Computed properties of B4P3As (P3m1)

The starting structure is that of BP (P6_3mc), with 1/4 of the P replaced by As in one ordered arrangement.

Structure relaxed by PBEsol in the program VASP. Also run on that structure: G0W0@r2SCAN (VASP). Relaxed separately: the machine-learned potential PET-OMat-S.

Computing times, on virtual CPUs of a shared AMD EPYC server
Method | k-points | One run
PBEsol (VASP) | 9×9×2 | not given
GLLB-SC (GPAW) | 9×9×2 | 39 s on 2 CPUs
rMGGAC (VASP) | 9×9×2 | not given
r2SCANh (VASP) | 5×5×1 | not given
HSE06 (PySCF) | 5×5×1 | not given
G0W0@r2SCAN (VASP) | 5×5×1 | not given
evGW0@r2SCAN (VASP) | 5×5×1 | not given
PET-OMat-S | n/a | under 1 s on 1 CPU
One run is the wall time to compute the 8-atom cell from scratch, at fixed geometry with those k-points, plus any analysis of its bands, orbitals and charges, which differs between methods.

The G0W0@r2SCAN k-mesh misses a band edge, which was reached by a step of 0.63 eV along the PBEsol bands. The formation energy's elemental references include orthorhombic P.

The crystal is trigonal (P3m1). Its primitive cell in POSCAR format:
B4P3As
1.0
1.613 2.7938 0
1.613 -2.7938 0
0 0 -10.7008
B P As
4 3 1
Direct
0.6667 0.3333 0.7519
0.3333 0.6667 0.9979
0.6667 0.3333 0.2421
0.3333 0.6667 0.5069
0.6667 0.3333 0.5668
0.3333 0.6667 0.8131
0.6667 0.3333 0.0591
0.3333 0.6667 0.3121

Band gap (eV): PBEsol gives 0.78, G0W0@r2SCAN gives 1.68
Formation energy (eV/atom): PBEsol gives −0.308, PET-OMat-S gives −0.287
Volume per atom (Å³): PBEsol gives 12.06, PET-OMat-S gives 12.31
Mean static permittivity: PBEsol gives 9.5
Bulk modulus (GPa): PBEsol gives 162, PET-OMat-S gives 149

In PBEsol the gap is indirect; the valence edge is mainly B p and As p; the conduction edge is mainly B p and P p. The self-consistent evGW0@r2SCAN in the program VASP gives a band gap of 1.68 eV. The tight-binding model GFN1-xTB disagrees on the band gap, giving 2.40 eV.

At 0 K, PBEsol finds no imaginary vibration at the zone centre.